Computed properties of ZrTiSn2Se2 (P4mm)

This crystal was built from ZrTiSi2Se2 (P4mm) by replacing Si by Sn.

We optimised the atoms and lattice with plane-wave r2SCAN in VASP, keeping the symmetry. For comparison we relaxed it with PBEsol (GPAW), the machine-learned potential PET-MAD-S 1.6 and revTPSS (VASP).

Computing times, on virtual CPUs of a shared Intel Xeon server
Method | k-points | One run
r2SCAN (VASP) | 11×11×5 | not given
PBEsol (GPAW) | 11×11×5 | 3.4 min on 2 CPUs
revTPSS (VASP) | 11×11×5 | not given
HSE06 (VASP) | 6×6×3 | not given
HSE12 (VASP) | 6×6×3 | not given
PET-MAD-S 1.6 | n/a | under 1 s on 1 CPU
PBEsol+DMFT (w2dynamics) | 10×10×6 | not given
One run is the wall time to compute the 6-atom cell from scratch, at fixed geometry with those k-points, plus any analysis of its bands, orbitals and charges, which differs between methods. DMFT's k-points and times are for primitive cells, which can have fewer atoms, and one run covers its bands and all the iterations of its loop.

The density of states is a broadened average over interpolated bands, and can be 20% or more from the value at the Fermi level itself.

The crystal is tetragonal (P4mm). Its primitive cell in JSON:
{"lattice_angstrom": [[3.9356, 0.0, 0.0], [0.0, 3.9356, 0.0], [0.0, 0.0, 8.2321]], "species": ["Sn", "Sn", "Ti", "Se", "Se", "Zr"], "fractional": [[0.5, 0.0, 0.7406], [0.0, 0.5, 0.7406], [0.5, 0.5, 0.4682], [0.0, 0.0, 0.3721], [0.5, 0.5, 0.1352], [0.0, 0.0, 0.0309]]}

Property | r2SCAN | PBEsol | PET-MAD-S 1.6 | revTPSS
Formation energy (eV/atom) | −0.768 | −0.753 | −0.774 | −0.806
Volume per atom (Å³) | 21.25 | 20.49 | 21.09 | 20.82
Bulk modulus (GPa) | 98 | 103 | 99 | n/a
Density of states at E_F (states/eV per atom) | 0.38 | 0.40 | n/a | 0.39
Shear modulus (GPa) | 27 | 45 | 43 | n/a
Highest phonon at Γ (cm⁻¹) | n/a | 266 | 263 | n/a

It has no band gap in r2SCAN, and the states at the Fermi level are mainly Ti d and Zr d. Dynamical mean-field theory (PBEsol+DMFT in w2dynamics; U = 3.7 eV and J = 0.57 eV on Ti d; a static U of 3 eV on Se p) describes the paramagnet at 600 K. Such results depend on U and J, and some true Mott insulators stay metals. The paramagnet is a Fermi liquid. It has a mass enhancement of 1.2 and no large unscreened d moment.

At 0 K, PBEsol finds no imaginary vibration at the zone centre.